Relaxed structures: LaNiGa2

Films of LaNiGa2 with (100) faces were cut to different thicknesses. Each has the bulk's composition, and bare surfaces. Indices refer to the conventional cell of the ordered crystal (Cmmm). The in-plane lattice was held at the bulk's, and all atoms relaxed.

LaNiGa2 (Cmmm), relaxed in PBE:
{"group": "Cmmm", "cell": {"a": 4.269, "b": 17.727, "c": 4.249}, "sites": [["Ga", "2b", 0, 0.5, 0], ["Ga", "2d", 0, 0, 0.5], ["Ga", "4j", 0, 0.2911, 0.5], ["La", "4i", 0, 0.1408, 0], ["Ni", "4j", 0, 0.428, 0.5]]}

The (100) surface of LaNiGa2 (Cmmm), 4.3 Å film, relaxed in PBE:
16
Lattice="17.7274 0 0 0 4.2493 0 0 0 15.1348" pbc="T T F"
Ga 8.864 2.125 5.841
La 6.322 0 6.325
La 11.406 0 6.325
Ga 3.565 2.125 6.648
Ga 14.162 2.125 6.648
Ga 0 0 6.944
Ni 1.279 2.125 7.237
Ni 16.448 2.125 7.237
Ni 7.584 2.125 7.898
Ni 10.143 2.125 7.898
Ga 8.864 0 8.191
Ga 5.299 2.125 8.487
Ga 12.429 2.125 8.487
La 2.542 0 8.81
La 15.185 0 8.81
Ga 0 2.125 9.294

The (100) surface of LaNiGa2 (Cmmm), 6.4 Å film, relaxed in PBE:
24
Lattice="17.7274 0 0 0 4.2493 0 0 0 17.2697" pbc="T T F"
Ga 0 0 6.388
Ga 3.685 2.125 6.464
Ga 8.864 2.125 6.547
Ga 14.042 2.125 6.464
La 6.395 0 6.568
La 11.333 0 6.568
Ni 1.281 2.125 6.649
Ni 16.447 2.125 6.649
La 2.491 0 8.635
Ga 8.864 0 8.635
La 15.236 0 8.635
Ga 0 2.125 8.635
Ga 5.15 2.125 8.635
Ni 7.535 2.125 8.635
Ni 10.193 2.125 8.635
Ga 12.577 2.125 8.635
Ni 1.281 2.125 10.621
Ni 16.447 2.125 10.621
La 6.395 0 10.701
La 11.333 0 10.701
Ga 8.864 2.125 10.723
Ga 3.685 2.125 10.806
Ga 14.042 2.125 10.806
Ga 0 0 10.881

The (100) surface of LaNiGa2 (Cmmm), 8.5 Å film, relaxed in PBE:
32
Lattice="17.7274 0 0 0 4.2493 0 0 0 19.4045" pbc="T T F"
Ga 8.864 2.125 6.339
Ga 3.609 2.125 6.413
Ga 14.119 2.125 6.413
Ga 0 0 6.501
La 6.366 0 6.497
La 11.361 0 6.497
Ni 1.252 2.125 6.851
Ni 16.476 2.125 6.851
Ni 7.526 2.125 8.438
Ni 10.202 2.125 8.438
Ga 8.864 0 8.486
Ga 5.124 2.125 8.581
Ga 12.603 2.125 8.581
La 2.504 0 8.679
La 15.223 0 8.679
Ga 0 2.125 8.934
Ga 8.864 2.125 10.471
La 6.36 0 10.725
La 11.368 0 10.725
Ga 3.74 2.125 10.823
Ga 13.988 2.125 10.823
Ga 0 0 10.918
Ni 1.338 2.125 10.967
Ni 16.389 2.125 10.967
Ni 7.612 2.125 12.554
Ni 10.116 2.125 12.554
La 2.498 0 12.908
Ga 8.864 0 12.903
La 15.23 0 12.908
Ga 5.255 2.125 12.991
Ga 12.472 2.125 12.991
Ga 0 2.125 13.065

The (100) surface of LaNiGa2 (Cmmm), 10.7 Å film, relaxed in PBE:
40
Lattice="17.7274 0 0 0 4.2493 0 0 0 21.5394" pbc="T T F"
Ga 0 0 6.416
Ga 3.684 2.125 6.391
Ga 14.043 2.125 6.391
Ga 8.864 2.125 6.52
La 6.391 0 6.562
La 11.337 0 6.562
Ni 1.292 2.125 6.709
Ni 16.436 2.125 6.709
La 2.518 0 8.622
Ga 8.864 0 8.592
La 15.209 0 8.622
Ga 5.158 2.125 8.585
Ga 12.57 2.125 8.585
Ga 0 2.125 8.706
Ni 7.566 2.125 8.651
Ni 10.161 2.125 8.651
Ga 0 0 10.77
La 6.326 0 10.77
La 11.402 0 10.77
Ni 1.293 2.125 10.77
Ga 3.725 2.125 10.77
Ga 8.864 2.125 10.77
Ga 14.003 2.125 10.77
Ni 16.434 2.125 10.77
Ga 0 2.125 12.833
La 2.518 0 12.918
Ga 8.864 0 12.948
La 15.209 0 12.918
Ni 7.566 2.125 12.889
Ni 10.161 2.125 12.889
Ga 5.158 2.125 12.954
Ga 12.57 2.125 12.954
Ni 1.292 2.125 14.831
Ni 16.436 2.125 14.831
La 6.391 0 14.978
La 11.337 0 14.978
Ga 8.864 2.125 15.019
Ga 0 0 15.124
Ga 3.684 2.125 15.148
Ga 14.043 2.125 15.148
